Relaxed structures: PtAg3

In PtAg3, every Pt atom was replaced by Ni or Au. Each began in the structure of PtAg3, and the atoms and the lattice relaxed within its symmetry.

NiAg3 (Pm-3m), held on the lattice of PtAg3, spin-polarized, relaxed in PBEsol (VASP):
{"group": "Pm-3m", "cell": {"a": 4.009}, "sites": [["Ag", "3c", 0, 0.5, 0.5], ["Ni", "1a", 0, 0, 0]]}
